Relaxed structures: BiBO3

In BiBO3, one Bi atom in 8 was replaced by As, Sb or Hf. All runs used one cell of 40 atoms, in which the atoms and the lattice relaxed.

BiBO3 (P21/c), relaxed in r2SCAN+D3(BJ)-ATM:
{"group": "P2_1/c", "cell": {"a": 6.596, "b": 5.042, "c": 8.274, "beta": 109.47}, "sites": [["B", "4e", 0.2903, 0.7478, 0.8881], ["Bi", "4e", 0.2394, 0.243, 0.1242], ["O", "4e", 0.1647, 0.6198, 0.4649], ["O", "4e", 0.2621, 0.0225, 0.365], ["O", "4e", 0.4307, 0.6163, 0.3275]]}

As substituting for Bi in BiBO3 (P21/c), 1 in 8, relaxed in PBEsol:
40
Lattice="6.5802 5.0474 -0.0271 6.5446 -5.0011 -0.0327 -3.8295 -0.0179 -7.8255" pbc="T T T"
O 1.612 -0.665 -7.647
O 8.186 -0.648 -7.615
B 0.583 -1.284 -6.971
B 7.123 -1.261 -6.973
Bi 4.003 -1.121 -6.895
Bi 4.034 3.878 -6.884
O 0.661 -2.653 -6.774
O 0.635 2.371 -6.784
O -0.481 -0.557 -6.468
O 6.08 -0.517 -6.465
O 4.631 -3.026 -5.259
O 4.639 1.97 -5.276
O 3.355 -0.078 -5.11
O 9.951 -0.034 -5.106
B 3.523 1.256 -4.862
Bi 6.659 1.343 -4.878
B 3.591 -3.751 -4.762
Bi 0.174 1.264 -4.84
O 2.486 1.947 -4.262
O 2.613 -3.186 -3.929
O 6.785 3.188 -3.705
O 6.707 -1.897 -3.603
B 5.647 -1.214 -3.074
B 5.744 3.813 -3.077
Bi 9.147 -1.263 -3.005
As 2.756 -1.611 -2.907
O -0.768 0.14 -2.873
O 5.733 0.147 -2.927
O 4.547 -1.941 -2.587
O 4.658 3.1 -2.589
O 9.87 0.523 -1.356
O 8.743 2.657 -1.353
O 3.238 0.542 -1.341
O 8.599 -2.36 -1.186
Bi 5.346 -3.824 -0.954
Bi 5.234 1.25 -1.005
B 8.807 1.298 -0.988
B 2.175 1.284 -0.915
O 7.75 0.796 -0.282
O 1.129 0.693 -0.223

Sb substituting for Bi in BiBO3 (P21/c), 1 in 8, relaxed in r2SCAN:
40
Lattice="6.6448 5.09 0.0135 6.5834 -5.0107 -0.0059 -3.8997 -0.038 -7.8552" pbc="T T T"
O 1.554 -0.635 -7.59
O 8.17 -0.612 -7.593
B 0.52 -1.292 -6.965
B 7.123 -1.252 -6.964
Bi 3.99 -1.154 -6.88
Bi 4.03 3.897 -6.854
O 0.619 -2.658 -6.786
O 0.628 2.397 -6.773
O -0.562 -0.593 -6.472
O 6.051 -0.538 -6.483
O 4.698 1.974 -5.257
O 4.668 -3.077 -5.249
O 3.441 -0.064 -5.071
O 10.025 -0.01 -5.047
Bi 0.143 1.282 -4.869
Bi 6.713 1.334 -4.883
B 3.58 -3.761 -4.788
B 3.581 1.28 -4.839
O 2.542 1.966 -4.251
O 2.573 -3.124 -4.078
O 6.736 -1.921 -3.596
O 6.785 3.131 -3.628
Bi 9.19 -1.266 -2.96
B 5.696 -1.222 -3.041
B 5.75 3.807 -3.038
Sb 2.626 -1.419 -2.93
O -0.783 0.083 -2.877
O 5.832 0.135 -2.867
O 4.572 -1.892 -2.584
O 4.647 3.123 -2.569
O 3.314 0.581 -1.286
O 9.943 0.598 -1.335
O 8.755 2.679 -1.191
O 8.673 -2.365 -1.128
Bi 5.344 -3.841 -0.979
Bi 5.33 1.252 -0.969
B 2.221 1.294 -0.88
B 8.86 1.32 -0.913
O 7.82 0.727 -0.252
O 1.175 0.665 -0.238

Sb substituting for Bi in BiBO3 (P21/c), 1 in 8, relaxed in r2SCAN+D3(BJ)-ATM:
40
Lattice="6.626 5.0805 0.0026 6.5588 -4.9937 -0.0199 -3.872 -0.0427 -7.7906" pbc="T T T"
O 8.156 -0.595 -7.55
O 1.563 -0.623 -7.528
B 0.527 -1.289 -6.92
B 7.109 -1.246 -6.933
O 0.628 -2.657 -6.759
Bi 3.978 -1.169 -6.832
Bi 4.018 3.866 -6.809
O 0.639 2.384 -6.743
O -0.556 -0.6 -6.419
O 6.037 -0.541 -6.442
O 4.67 -3.074 -5.224
O 4.707 1.96 -5.23
O 3.445 -0.072 -5.012
O 10 -0.004 -5.015
Bi 6.72 1.314 -4.859
B 3.576 -3.744 -4.758
Bi 0.167 1.256 -4.834
B 3.588 1.277 -4.803
O 2.546 1.973 -4.236
O 2.567 -3.091 -4.068
O 6.716 -1.935 -3.564
O 6.773 3.108 -3.595
B 5.676 -1.218 -3.031
Bi 9.147 -1.241 -2.956
B 5.733 3.794 -3.029
Sb 2.606 -1.387 -2.915
O -0.78 0.082 -2.878
O 5.822 0.139 -2.875
O 4.549 -1.876 -2.571
O 4.627 3.121 -2.555
O 9.919 0.608 -1.35
O 3.314 0.585 -1.292
O 8.73 2.686 -1.182
O 8.65 -2.35 -1.119
Bi 5.336 -3.807 -0.99
Bi 5.328 1.27 -0.976
B 2.22 1.288 -0.874
B 8.836 1.324 -0.919
O 7.797 0.719 -0.269
O 1.172 0.65 -0.246

Hf substituting for Bi in BiBO3 (P21/c), 1 in 8, spin-polarized, relaxed in HSE06:
40
Lattice="6.5571 4.961 0.0107 6.682 -5.1195 0.04 -3.926 0.0673 -7.8633" pbc="T T T"
O 8.128 -0.604 -7.494
O 1.645 -0.638 -7.432
B 0.522 -1.256 -6.947
Bi 3.896 3.857 -6.927
O 0.545 -2.623 -6.751
B 7.151 -1.272 -6.805
Bi 3.995 -1.19 -6.786
O -0.591 -0.511 -6.65
O 0.645 2.513 -6.639
O 6.073 -0.587 -6.283
O 4.757 -3.125 -5.267
O 4.635 1.752 -5.214
O 10.079 -0.214 -5.051
B 3.645 -3.814 -4.88
Bi 0.087 1.373 -4.85
O 3.324 -0.237 -4.788
Bi 6.674 1.261 -4.837
B 3.505 1.149 -4.743
O 2.611 -3.11 -4.32
O 2.481 1.94 -4.315
O 6.806 -2 -3.501
O 7.001 3.254 -3.544
Hf 2.621 -1.495 -3.004
B 5.793 -1.247 -2.954
B 5.855 3.789 -2.964
Bi 9.383 -1.498 -2.912
O -0.772 0.177 -2.775
O 6.058 0.084 -2.724
O 4.585 -1.79 -2.594
O 4.79 2.981 -2.637
O 2.359 0.227 -2.051
O 9.941 0.391 -1.252
O 8.723 2.436 -1.289
O 8.868 -2.648 -1.146
B 1.924 1.123 -1.128
Bi 5.369 -3.868 -0.875
B 8.851 1.137 -0.856
Bi 5.317 1.169 -0.885
O 7.886 0.574 -0.077
O 1.099 0.717 -0.1

Hf substituting for Bi in BiBO3 (P21/c), 1 in 8, spin-polarized, relaxed in PBEsol:
40
Lattice="6.5066 4.9264 -0.0862 6.6402 -5.097 -0.0391 -3.7952 0.0862 -7.6956" pbc="T T T"
O 8.185 -0.581 -7.469
O 1.743 -0.602 -7.3
B 0.599 -1.229 -6.858
Bi 3.901 3.757 -6.905
Bi 4.054 -1.279 -6.788
B 7.195 -1.273 -6.815
O 0.6 -2.611 -6.729
O 0.708 2.472 -6.621
O -0.511 -0.484 -6.523
O 6.117 -0.597 -6.262
O 4.765 -3.109 -5.254
O 4.63 1.743 -5.279
O 10.061 -0.257 -5.046
Bi 6.692 1.233 -4.858
B 3.67 -3.812 -4.813
Bi 0.162 1.286 -4.793
O 3.369 -0.258 -4.7
B 3.525 1.133 -4.736
O 2.487 1.932 -4.327
O 2.637 -3.106 -4.233
O 6.847 -2.012 -3.502
O 0.516 -1.659 -3.5
Hf 2.669 -1.438 -2.982
Bi 9.322 -1.442 -3.002
B 5.83 -1.239 -2.983
B 5.85 3.783 -3.022
O 6.076 0.115 -2.828
O -0.761 0.22 -2.791
O 4.801 2.956 -2.671
O 4.632 -1.784 -2.553
O 2.436 0.279 -2.003
O 9.881 0.39 -1.394
O 8.699 2.47 -1.332
O 8.834 -2.586 -1.127
B 1.94 1.149 -1.074
B 8.786 1.133 -0.992
Bi 5.371 -3.773 -0.928
Bi 5.383 1.235 -0.925
O 7.766 0.515 -0.312
O 1.06 0.715 -0.102

Hf substituting for Bi in BiBO3 (P21/c), 1 in 8, spin-polarized, relaxed in r2SCAN:
40
Lattice="6.5504 4.9519 -0.0286 6.6679 -5.1006 0.0022 -3.8744 0.0664 -7.7547" pbc="T T T"
O 8.158 -0.57 -7.429
O 1.677 -0.609 -7.318
B 0.54 -1.244 -6.882
Bi 3.899 3.798 -6.871
Bi 4.015 -1.254 -6.76
B 7.168 -1.268 -6.786
O 0.55 -2.621 -6.737
O -0.576 -0.508 -6.568
O 0.668 2.49 -6.615
O 6.078 -0.6 -6.258
O 4.795 -3.127 -5.226
O 4.668 1.743 -5.211
O 10.109 -0.225 -5.002
B 3.684 -3.81 -4.822
Bi 6.711 1.224 -4.832
Bi 0.152 1.305 -4.8
O 3.351 -0.234 -4.715
B 3.537 1.153 -4.716
O 2.646 -3.092 -4.278
O 2.511 1.967 -4.323
O 6.825 -2.024 -3.473
O 7.012 3.246 -3.549
Hf 2.639 -1.462 -2.983
B 5.812 -1.248 -2.958
B 5.855 3.787 -2.986
Bi 9.351 -1.441 -2.935
O 6.071 0.096 -2.779
O -0.767 0.191 -2.785
O 4.604 -1.779 -2.555
O 4.786 2.987 -2.642
O 2.362 0.264 -2.034
O 9.95 0.415 -1.314
O 8.728 2.462 -1.291
O 8.87 -2.608 -1.111
B 1.928 1.14 -1.086
Bi 5.385 -3.799 -0.9
B 8.846 1.141 -0.912
Bi 5.339 1.217 -0.904
O 7.855 0.531 -0.198
O 1.087 0.717 -0.079

Hf substituting for Bi in BiBO3 (P21/c), 1 in 8, spin-polarized, relaxed in r2SCAN+D3(BJ)-ATM:
40
Lattice="6.5324 4.9398 -0.0437 6.649 -5.0875 -0.0139 -3.8451 0.0656 -7.7055" pbc="T T T"
O 8.154 -0.569 -7.41
O 1.686 -0.607 -7.288
B 0.551 -1.243 -6.85
B 7.164 -1.271 -6.772
Bi 3.895 3.769 -6.843
O 0.56 -2.619 -6.713
Bi 4.018 -1.266 -6.743
O 0.678 2.473 -6.593
O -0.563 -0.509 -6.528
O 6.075 -0.606 -6.24
O 4.803 -3.123 -5.206
O 4.675 1.738 -5.203
O 10.092 -0.229 -4.989
B 3.691 -3.802 -4.801
Bi 6.714 1.211 -4.823
Bi 0.174 1.282 -4.777
O 3.351 -0.23 -4.691
B 3.542 1.155 -4.704
O 2.651 -3.079 -4.265
O 2.517 1.978 -4.326
O 6.82 -2.033 -3.458
O 6.998 3.235 -3.547
Hf 2.638 -1.449 -2.974
B 5.808 -1.249 -2.952
B 5.839 3.776 -2.988
Bi 9.316 -1.423 -2.944
O 6.068 0.095 -2.785
O -0.765 0.193 -2.779
O 4.77 2.98 -2.641
O 4.601 -1.774 -2.541
O 2.357 0.281 -2.033
O 9.927 0.423 -1.341
O 8.706 2.469 -1.29
O 8.848 -2.589 -1.104
B 1.925 1.145 -1.074
Bi 5.38 -3.777 -0.911
B 8.824 1.143 -0.926
Bi 5.325 1.224 -0.915
O 7.834 0.524 -0.221
O 1.083 0.712 -0.073
